Relaxed structures: Sr4Au4AsPBi2

One point defect at a time was put into Sr4Au4AsPBi2: Au vacancy (next to 2 As and 1 P); P-on-Au antisite (next to 2 As and 1 P); Bi vacancy. The perfect cell has 24 atoms. Its lattice was held, and the atoms relaxed.

Sr4Au4AsPBi2 (Imm2), relaxed in PBEsol (VASP):
{"group": "Imm2", "cell": {"a": 4.618, "b": 17.056, "c": 8.035}, "sites": [["As", "2a", 0, 0, 0.9998], ["Au", "2a", 0, 0, 0.3472], ["Au", "2b", 0, 0.5, 0.3183], ["Au", "4d", 0, 0.2483, 0.0008], ["Bi", "4d", 0, 0.2494, 0.3335], ["P", "2b", 0, 0.5, 0.9987], ["Sr", "4d", 0, 0.1182, 0.6656], ["Sr", "4d", 0, 0.3835, 0.6678]]}

Sr4Au4AsPBi2 (Imm2), relaxed in PBE (CP2K):
{"group": "Imm2", "cell": {"a": 4.703, "b": 17.633, "c": 8.19}, "sites": [["As", "2a", 0, 0, 0.9994], ["Au", "2a", 0, 0, 0.3508], ["Au", "2b", 0, 0.5, 0.3151], ["Au", "4d", 0, 0.2486, 0.0011], ["Bi", "4d", 0, 0.2487, 0.3336], ["P", "2b", 0, 0.5, 0.9979], ["Sr", "4d", 0, 0.1182, 0.667], ["Sr", "4d", 0, 0.384, 0.6664]]}

A neutral Au vacancy (next to 2 As and 1 P) in Sr4Au4AsPBi2 (Imm2), 24-atom cell, relaxed in PBEsol (VASP):
23
Lattice="-9.2358 0 0 -4.6179 -8.0347 0 2.309 4.0173 8.5282" pbc="T T T"
Au -9.243 -8.025 0.013
Bi -9.236 -5.361 0.018
Au -2.303 -3.996 0.033
Bi -2.308 -1.323 0.053
Sr -11.631 -6.675 2.351
Sr -6.838 -6.66 2.36
Sr -9.225 -2.68 2.362
Sr -4.629 -2.712 2.353
Au -9.242 -5.471 4.264
As -11.529 -4.002 4.264
As -6.944 -4.003 4.264
Au -2.316 -1.25 4.264
Au -6.919 -1.245 4.264
P -9.236 -0.086 4.264
P -4.615 -0.012 4.264
Sr -9.225 -2.68 6.166
Sr -4.629 -2.712 6.175
Sr -7.013 1.359 6.177
Sr -2.22 1.375 6.169
Au -2.303 -3.996 8.496
Bi -2.308 -1.323 8.475
Au -4.625 0.009 8.515
Bi -4.618 2.674 8.51

A neutral Au vacancy (next to 2 As and 1 P) in Sr4Au4AsPBi2 (Imm2), 24-atom cell, relaxed in PBE (CP2K):
23
Lattice="-9.4056 0 0 -4.7028 -8.1898 0 2.3514 4.0949 8.8166" pbc="T T T"
Au -9.414 -8.183 0
Bi -9.409 -5.466 0.011
Au -7.063 -4.088 0
Au -2.343 -4.068 0.019
Bi -2.348 -1.346 0.028
Sr -11.838 -6.805 2.446
Sr -4.71 -2.755 2.448
Sr -6.971 -6.791 2.453
Sr -9.399 -2.741 2.469
Au -9.411 -5.587 4.408
As -11.747 -4.082 4.408
As -7.065 -4.084 4.408
Au -7.06 -1.263 4.408
Au -2.346 -1.265 4.408
P -9.407 -0.08 4.408
P -4.699 -0.019 4.408
Sr -9.399 -2.741 6.348
Sr -4.71 -2.755 6.368
Sr -7.135 1.385 6.37
Sr -2.268 1.399 6.364
Au -2.343 -4.068 8.797
Bi -2.348 -1.346 8.789
Bi -4.706 2.723 8.806

A neutral P-on-Au antisite (next to 2 As and 1 P) in Sr4Au4AsPBi2 (Imm2), 24-atom cell, relaxed in PBEsol (VASP):
24
Lattice="-9.2358 0 0 -4.6179 -8.0347 0 2.309 4.0173 8.5282" pbc="T T T"
Bi -9.232 -5.321 0.025
Au -6.919 -3.983 0.031
Au -2.323 -3.99 0.019
Bi -2.321 -1.314 0.224
Sr -11.631 -6.617 2.311
Sr -6.849 -6.572 2.344
Sr -9.207 -2.638 2.337
Sr -4.633 -2.862 2.359
Au -9.266 -5.435 4.264
As -11.45 -3.87 4.264
As -7.025 -3.868 4.264
Au -6.771 -1.211 4.264
Au -2.445 -1.212 4.264
P -9.221 -0.22 4.264
P -4.615 0.086 4.264
P 0.015 1.981 4.264
Sr -4.633 -2.862 6.169
Sr -9.207 -2.638 6.191
Sr -7.013 1.417 6.217
Sr -2.231 1.462 6.185
Bi -2.321 -1.314 8.304
Au -6.919 -3.983 8.497
Au -2.323 -3.99 8.51
Bi -4.614 2.714 8.503

A neutral P-on-Au antisite (next to 2 As and 1 P) in Sr4Au4AsPBi2 (Imm2), 24-atom cell, relaxed in PBE (CP2K):
24
Lattice="-9.4056 0 0 -4.7028 -8.1898 0 2.3514 4.0949 8.8166" pbc="T T T"
Bi -9.403 -5.418 0.022
Au -2.362 -4.057 0.009
Au -7.048 -4.053 0.079
Bi -2.362 -1.328 0.191
Sr -11.849 -6.73 2.413
Sr -6.971 -6.692 2.446
Sr -4.714 -2.892 2.447
Sr -9.382 -2.702 2.441
Au -9.438 -5.547 4.408
As -7.14 -3.929 4.408
As -2.266 -3.933 4.408
Au -6.871 -1.225 4.408
Au -2.517 -1.231 4.408
P -9.39 -0.302 4.408
P -4.698 0.102 4.408
P 0.011 1.909 4.408
Sr -4.714 -2.892 6.37
Sr -9.382 -2.702 6.376
Sr -7.146 1.46 6.403
Sr -2.269 1.497 6.371
Bi -2.362 -1.328 8.625
Au -7.048 -4.053 8.738
Au -2.362 -4.057 8.808
Bi -4.7 2.771 8.795

A neutral Bi vacancy in Sr4Au4AsPBi2 (Imm2), 24-atom cell, spin-polarized, relaxed in PBEsol (VASP):
23
Lattice="-9.2358 0 0 -4.6179 -8.0347 0 2.309 4.0173 8.5282" pbc="T T T"
Au -6.063 -4.519 0.01
Au -3.178 -4.519 0.009
Bi -7.07 -1.408 0.004
Bi -2.17 -1.414 0.003
Sr -11.487 -6.734 2.218
Sr -6.981 -6.738 2.219
Sr -4.616 -2.592 2.245
Sr -9.24 -2.671 2.321
Au -4.613 -5.487 4.223
As -6.908 -4.027 4.22
Au -9.239 -5.467 4.264
As -2.327 -4.004 4.264
Au -6.934 -1.228 4.266
Au -2.301 -1.22 4.304
P -4.604 -0.015 4.299
P -0.013 -0.005 4.27
Sr -6.929 1.337 6.235
Sr -9.18 -2.703 6.289
Sr -4.669 -2.701 6.286
Sr -2.309 1.399 6.31
Au -6.927 -4.011 8.516
Au -2.303 -3.036 8.515
Bi -6.928 -1.177 8.526

A neutral Bi vacancy in Sr4Au4AsPBi2 (Imm2), 24-atom cell, spin-polarized, relaxed in PBE (CP2K) (doubtful):
23
Lattice="-9.4056 0 0 -4.7028 -8.1898 0 2.3514 4.0949 8.8166" pbc="T T T"
Au -3.478 -4.369 0.018
Bi -2.311 -1.684 0.018
Bi -7.34 -1.233 0.014
Sr -7.072 -7.004 2.303
Sr -11.6 -6.715 2.271
Sr -4.833 -2.638 2.337
Sr -9.402 -2.72 2.437
Au -4.738 -5.669 4.354
Au -9.385 -5.549 4.4
As -7.03 -4.124 4.371
As -2.379 -4.094 4.409
Au -7.046 -1.117 4.396
P -4.688 -0.009 4.427
P -0.026 -0.034 4.418
Au -2.376 -1.289 4.479
Sr -7.051 1.41 6.428
Sr -4.728 -2.916 6.49
Sr -9.237 -2.644 6.5
Sr -2.491 1.428 6.523
Au -7.047 -4.086 8.809
Au -2.015 -2.975 8.793
Bi -6.803 -1.161 8.805
Au -3.901 -0.868 8.805
